Monoclinic ZnInGeAs3 from first principles

The starting structure is a calculated one from the Alexandria database (agm005275010).

Method
VASP relaxed the cell in r2SCAN, with PBE PAW potentials (Zn, Ge_d, As, In_d), a 500 eV cutoff, Gaussian smearing of 0.1 eV. A copy was also relaxed with PBEsol (VASP) and the machine-learned potential MACE-MPA-0.

Computing times, on virtual CPUs of a shared Intel Xeon server
Method | k-points | One run
r2SCAN (VASP) | 9×9×7 | not given
r2SCAN (GPAW) | 9×9×7 | 17 min on 8 CPUs
PBEsol (VASP) | 9×9×7 | not given
v2-sregTM (VASP) | 9×9×7 | not given
HSE06 (VASP) | 8×8×6 | not given
MACE-MPA-0 | n/a | under 1 s on 1 CPU
One run is the wall time to compute the 6-atom cell from scratch, at fixed geometry with those k-points, plus any analysis of its bands, orbitals and charges, which differs between methods. HSE06 (VASP) takes its exact exchange from every second k-point along each axis.

The density of states is a broadened average over interpolated bands, and can be 20% or more from the value at the Fermi level itself.

Properties
Property | r2SCAN | PBEsol | MACE-MPA-0
Formation energy (eV/atom) | −0.261 | −0.127 | −0.169
Volume per atom (Å³) | 24.47 | 24.29 | 25.61
Bulk modulus (GPa) | n/a | n/a | 56
Density of states at E_F (states/eV per atom) | 0.01 | 0.04 | n/a

It has no band gap in r2SCAN.

Stability
At 0 K, MACE-MPA-0 finds no imaginary vibration in a supercell of 48 atoms.

Structure
The crystal is monoclinic (Cm). Its primitive cell in POSCAR format:
ZnInGeAs3
1.0
5.9111 3.9295 0.0029
7.098 0.0041 0.0029
-2.3785 -0.7192 -5.2704
Zn Ge As In
1 1 3 1
Direct
0.9999 0.9999 0.0007
0.3378 0.3378 0.3635
0.8452 0.8452 0.1213
0.4934 0.4934 0.7715
0.1672 0.1672 0.403
0.6677 0.6677 0.6832